Relaxed structures: PbCdTe2

In PbCdTe2, one Cd atom in 7 was replaced by In or Au. All runs used one cell of 28 atoms, in which the atoms and the lattice relaxed.

In substituting for Cd in PbCdTe2 (R3m), 1 in 7, relaxed in r2SCAN+D3(BJ) (VASP):
{"group": "R3", "cell": {"a": 11.984, "c": 25.671}, "sites": [["Cd", "9b", 0.0554, 0.2419, 0.507], ["Cd", "9b", 0.1392, 0.7152, 0.841], ["In", "3a", 0, 0, 0.8119], ["Pb", "3a", 0, 0, 0.6948], ["Pb", "9b", 0.0477, 0.2369, 0.3873], ["Pb", "9b", 0.1405, 0.709, 0.7216], ["Te", "3a", 0, 0, 0.3282], ["Te", "3a", 0, 0, 0.5373], ["Te", "9b", 0.0428, 0.2359, 0.9955], ["Te", "9b", 0.0484, 0.2402, 0.2004], ["Te", "9b", 0.1206, 0.7177, 0.3224], ["Te", "9b", 0.1556, 0.71, 0.5354]]}

In substituting for Cd in PbCdTe2 (R3m), 1 in 7, relaxed in PBE+D3(BJ) (VASP):
{"group": "R3", "cell": {"a": 11.977, "c": 25.157}, "sites": [["Cd", "9b", 0.0557, 0.2428, 0.5083], ["Cd", "9b", 0.1385, 0.7146, 0.842], ["In", "3a", 0, 0, 0.8123], ["Pb", "3a", 0, 0, 0.6923], ["Pb", "9b", 0.0476, 0.2368, 0.3862], ["Pb", "9b", 0.1414, 0.7094, 0.7207], ["Te", "3a", 0, 0, 0.3247], ["Te", "3a", 0, 0, 0.5399], ["Te", "9b", 0.043, 0.2358, 0.9922], ["Te", "9b", 0.0477, 0.2397, 0.2043], ["Te", "9b", 0.1196, 0.7169, 0.319], ["Te", "9b", 0.1559, 0.7097, 0.539]]}

Au substituting for Cd in PbCdTe2 (R3m), 1 in 7, relaxed in r2SCAN+D3(BJ) (VASP):
{"group": "R3", "cell": {"a": 11.976, "c": 25.476}, "sites": [["Au", "3a", 0, 0, 0.8333], ["Cd", "9b", 0.0499, 0.238, 0.5045], ["Cd", "9b", 0.1414, 0.7138, 0.8381], ["Pb", "3a", 0, 0, 0.7219], ["Pb", "9b", 0.048, 0.2386, 0.385], ["Pb", "9b", 0.1425, 0.7122, 0.7183], ["Te", "3a", 0, 0, 0.3257], ["Te", "3a", 0, 0, 0.5372], ["Te", "9b", 0.0457, 0.2373, 0.9916], ["Te", "9b", 0.0474, 0.239, 0.2012], ["Te", "9b", 0.1393, 0.7135, 0.326], ["Te", "9b", 0.149, 0.7124, 0.5306]]}

Au substituting for Cd in PbCdTe2 (R3m), 1 in 7, relaxed in PBE+D3(BJ) (VASP):
{"group": "R3", "cell": {"a": 11.98, "c": 24.946}, "sites": [["Au", "3a", 0, 0, 0.8353], ["Cd", "9b", 0.0498, 0.2379, 0.5055], ["Cd", "9b", 0.1406, 0.7133, 0.839], ["Pb", "3a", 0, 0, 0.7209], ["Pb", "9b", 0.0485, 0.239, 0.3837], ["Pb", "9b", 0.1425, 0.7122, 0.7171], ["Te", "3a", 0, 0, 0.3224], ["Te", "3a", 0, 0, 0.5405], ["Te", "9b", 0.0457, 0.2372, 0.9883], ["Te", "9b", 0.0467, 0.2386, 0.2041], ["Te", "9b", 0.1389, 0.7128, 0.3224], ["Te", "9b", 0.1489, 0.7127, 0.5347]]}
